Relaxed structures: Au3Ag

In Au3Ag, every Ag atom was replaced by Cu, Pd or In. Each began in the structure of Au3Ag, and the atoms and the lattice relaxed within its symmetry.

Au3Ag (Pmm2), relaxed in r2SCAN (our DFT code):
{"group": "Pmm2", "cell": {"a": 2.897, "b": 4.826, "c": 5.009}, "sites": [["Ag", "1a", 0, 0, 0.0006], ["Au", "1b", 0, 0.5, 0.3315], ["Au", "1c", 0.5, 0, 0.5009], ["Au", "1d", 0.5, 0.5, 0.8332]]}

Au3Ag (Pmm2), relaxed in PBEsol (our DFT code):
{"group": "Pmm2", "cell": {"a": 2.881, "b": 4.765, "c": 4.93}, "sites": [["Ag", "1a", 0, 0, 0.9983], ["Au", "1b", 0, 0.5, 0.3343], ["Au", "1c", 0.5, 0, 0.4985], ["Au", "1d", 0.5, 0.5, 0.8352]]}

Au3Ag (Pmm2), relaxed in r2SCAN+rVV10+SOC (our DFT code):
{"group": "Pmm2", "cell": {"a": 2.846, "b": 4.797, "c": 4.988}, "sites": [["Ag", "1a", 0, 0, 0.0018], ["Au", "1b", 0, 0.5, 0.3307], ["Au", "1c", 0.5, 0, 0.502], ["Au", "1d", 0.5, 0.5, 0.8317]]}

Au3Ag (Pmm2), relaxed in MS-PBEl (VASP):
{"group": "Pmm2", "cell": {"a": 2.827, "b": 4.82, "c": 5.005}, "sites": [["Ag", "1a", 0, 0, 0.0032], ["Au", "1b", 0, 0.5, 0.3295], ["Au", "1c", 0.5, 0, 0.5035], ["Au", "1d", 0.5, 0.5, 0.83]]}

Au3Cu (Pmm2), relaxed in r2SCAN (our DFT code):
{"group": "Pmm2", "cell": {"a": 2.93, "b": 4.632, "c": 4.793}, "sites": [["Au", "1b", 0, 0.5, 0.332], ["Au", "1c", 0.5, 0, 0.4963], ["Au", "1d", 0.5, 0.5, 0.8435], ["Cu", "1a", 0, 0, 0.9945]]}

Au3Cu (Pmm2), relaxed in PBEsol (our DFT code):
{"group": "Pmm2", "cell": {"a": 2.884, "b": 4.6, "c": 4.77}, "sites": [["Au", "1b", 0, 0.5, 0.3316], ["Au", "1c", 0.5, 0, 0.4971], ["Au", "1d", 0.5, 0.5, 0.8422], ["Cu", "1a", 0, 0, 0.9955]]}

Au3Cu (Pmm2), relaxed in r2SCAN+rVV10+SOC (our DFT code):
{"group": "Pmm2", "cell": {"a": 2.89, "b": 4.599, "c": 4.774}, "sites": [["Au", "1b", 0, 0.5, 0.331], ["Au", "1c", 0.5, 0, 0.4975], ["Au", "1d", 0.5, 0.5, 0.8421], ["Cu", "1a", 0, 0, 0.9958]]}

Au3Cu (Pmm2), relaxed in MS-PBEl (VASP):
{"group": "Pmm2", "cell": {"a": 2.882, "b": 4.617, "c": 4.768}, "sites": [["Au", "1b", 0, 0.5, 0.3298], ["Au", "1c", 0.5, 0, 0.4982], ["Au", "1d", 0.5, 0.5, 0.8399], ["Cu", "1a", 0, 0, 0.9985]]}

Au3Pd (Pmm2), relaxed in r2SCAN+rVV10+SOC (our DFT code):
{"group": "Pmm2", "cell": {"a": 2.865, "b": 4.727, "c": 4.863}, "sites": [["Au", "1b", 0, 0.5, 0.3335], ["Au", "1c", 0.5, 0, 0.4977], ["Au", "1d", 0.5, 0.5, 0.8382], ["Pd", "1a", 0, 0, 0.9969]]}

Au3Pd (Pmm2), relaxed in MS-PBEl (VASP):
{"group": "Pmm2", "cell": {"a": 2.857, "b": 4.741, "c": 4.857}, "sites": [["Au", "1b", 0, 0.5, 0.3334], ["Au", "1c", 0.5, 0, 0.4978], ["Au", "1d", 0.5, 0.5, 0.8382], ["Pd", "1a", 0, 0, 0.9969]]}

Au3In (Pmm2), relaxed in r2SCAN (our DFT code):
{"group": "Pmm2", "cell": {"a": 3.462, "b": 4.525, "c": 4.777}, "sites": [["Au", "1b", 0, 0.5, 0.3492], ["Au", "1c", 0.5, 0, 0.4869], ["Au", "1d", 0.5, 0.5, 0.8535], ["In", "1a", 0, 0, 0.9768]]}

Au3In (Pmm2), relaxed in PBEsol (our DFT code):
{"group": "Pmm2", "cell": {"a": 3.357, "b": 4.543, "c": 4.754}, "sites": [["Au", "1b", 0, 0.5, 0.3524], ["Au", "1c", 0.5, 0, 0.4837], ["Au", "1d", 0.5, 0.5, 0.8531], ["In", "1a", 0, 0, 0.9771]]}

Au3In (Pmm2), relaxed in r2SCAN+rVV10+SOC (our DFT code):
{"group": "Pmm2", "cell": {"a": 3.412, "b": 4.503, "c": 4.736}, "sites": [["Au", "1b", 0, 0.5, 0.3512], ["Au", "1c", 0.5, 0, 0.485], ["Au", "1d", 0.5, 0.5, 0.8541], ["In", "1a", 0, 0, 0.976]]}

Au3In (Pmm2), relaxed in MS-PBEl (VASP):
{"group": "Pmm2", "cell": {"a": 3.435, "b": 4.502, "c": 4.722}, "sites": [["Au", "1b", 0, 0.5, 0.3536], ["Au", "1c", 0.5, 0, 0.483], ["Au", "1d", 0.5, 0.5, 0.8553], ["In", "1a", 0, 0, 0.9743]]}

Au3In (Pmm2), held on the lattice of Au3Ag, relaxed in r2SCAN (our DFT code) (doubtful: two programs disagree under PBEsol):
{"group": "Pmm2", "cell": {"a": 2.899, "b": 4.825, "c": 5.006}, "sites": [["Au", "1b", 0, 0.5, 0.3361], ["Au", "1c", 0.5, 0, 0.4971], ["Au", "1d", 0.5, 0.5, 0.8352], ["In", "1a", 0, 0, 0.9979]]}

Au3In (Pmm2), held on the lattice of Au3Ag, relaxed in PBEsol (our DFT code) (doubtful: two programs disagree under PBEsol):
{"group": "Pmm2", "cell": {"a": 2.862, "b": 4.776, "c": 4.951}, "sites": [["Au", "1b", 0, 0.5, 0.3357], ["Au", "1c", 0.5, 0, 0.4979], ["Au", "1d", 0.5, 0.5, 0.8341], ["In", "1a", 0, 0, 0.9986]]}

Au3In (Pmm2), held on the lattice of Au3Ag, relaxed in r2SCAN+rVV10+SOC (our DFT code):
{"group": "Pmm2", "cell": {"a": 2.867, "b": 4.786, "c": 4.963}, "sites": [["Au", "1b", 0, 0.5, 0.3358], ["Au", "1c", 0.5, 0, 0.4976], ["Au", "1d", 0.5, 0.5, 0.8346], ["In", "1a", 0, 0, 0.9983]]}

Au3In (Pmm2), held on the lattice of Au3Ag, relaxed in MS-PBEl (VASP):
{"group": "Pmm2", "cell": {"a": 2.827, "b": 4.82, "c": 5.006}, "sites": [["Au", "1b", 0, 0.5, 0.3329], ["Au", "1c", 0.5, 0, 0.5004], ["Au", "1d", 0.5, 0.5, 0.8307], ["In", "1a", 0, 0, 0.0022]]}
